W7Ta (P-4m2)

This crystal was built from W7Mo (P-4m2; itself made from W by substitution) by replacing Mo by Ta.

Structure relaxed by PBEsol in the program Quantum ESPRESSO. Relaxed separately: the machine-learned potential PET-OMat-S and rVV10 (VASP).

Computing times, on virtual CPUs of a shared server
Method | k-points | One run
PBEsol (Quantum ESPRESSO) | 7×7×7 | 2.3 min on 8 CPUs
rVV10 (VASP) | 7×7×7 | not given
r2SCAN (GPAW) | 7×7×7 | not given
PET-OMat-S | n/a | under 1 s on 1 CPU
One run is the wall time to compute the 8-atom cell from scratch, at fixed geometry with those k-points, plus any analysis of its bands, orbitals and charges, which differs between methods.

The density of states is a broadened average over interpolated bands, and can be 20% or more from the value at the Fermi level itself.

The crystal is tetragonal (P-4m2). Its primitive cell in extended XYZ format, in Å:
8
Lattice="5.0557 0 0 0 5.0557 0 0 0 5.0545" pbc="T T T"
Ta 0 0 2.527
W 0 0 0
W 1.265 2.528 3.775
W 3.791 2.528 3.775
W 2.528 3.791 1.279
W 2.528 1.265 1.279
W 2.528 0 3.816
W 0 2.528 1.238

Method | Formation energy (eV/atom) | Volume per atom (Å³) | Bulk modulus (GPa) | Density of states at E_F (states/eV per atom)
PBEsol | 0.061 | 16.15 | n/a | 0.44
PET-OMat-S | 0.084 | 16.66 | 273 | n/a
rVV10 | 0.067 | 17.01 | n/a | 0.47

It has no band gap in PBEsol, and the states at the Fermi level are mainly W d. With 9×9×9 k-points in place of 7×7×7, PBEsol gives a density of states at E_F of 0.38 states/eV per atom.

At 0 K, PET-OMat-S finds no imaginary vibration in a supercell of 64 atoms. In PBEsol it is unstable against its elements.